Relaxed structures: LiAg

In LiAg, one Li atom in 16 was replaced by Cu, Zn or In. All runs used one cell of 32 atoms, in which the atoms and the lattice relaxed.

Cu substituting for Li in LiAg (R-3m), 1 in 16, relaxed in PBE (VASP):
{"group": "R-3m", "cell": {"a": 11.672, "c": 13.444}, "sites": [["Ag", "3a", 0, 0, 0], ["Ag", "9e", 0, 0.5, 0], ["Ag", "18f", 0, 0.2512, 0], ["Ag", "18h", 0.0826, 0.1653, 0.6659], ["Cu", "3b", 0, 0, 0.5], ["Li", "9d", 0, 0.5, 0.5], ["Li", "18g", 0, 0.2411, 0.5], ["Li", "18h", 0.084, 0.1681, 0.1663]]}

Zn substituting for Li in LiAg (R-3m), 1 in 16, relaxed in PBE (VASP):
{"group": "R-3m", "cell": {"a": 11.688, "c": 13.481}, "sites": [["Ag", "3a", 0, 0, 0], ["Ag", "9e", 0, 0.5, 0], ["Ag", "18f", 0, 0.2504, 0], ["Ag", "18h", 0.0835, 0.1669, 0.6664], ["Li", "9d", 0, 0.5, 0.5], ["Li", "18g", 0, 0.2454, 0.5], ["Li", "18h", 0.0837, 0.1673, 0.1667], ["Zn", "3b", 0, 0, 0.5]]}

In substituting for Li in LiAg (R-3m), 1 in 16, relaxed in PBE (VASP):
{"group": "R-3m", "cell": {"a": 11.717, "c": 13.644}, "sites": [["Ag", "3b", 0, 0, 0.5], ["Ag", "9d", 0, 0.5, 0.5], ["Ag", "18g", 0, 0.2494, 0.5], ["Ag", "18h", 0.0853, 0.1705, 0.1713], ["In", "3a", 0, 0, 0], ["Li", "9e", 0, 0.5, 0], ["Li", "18f", 0, 0.249, 0], ["Li", "18h", 0.0833, 0.1666, 0.6657]]}
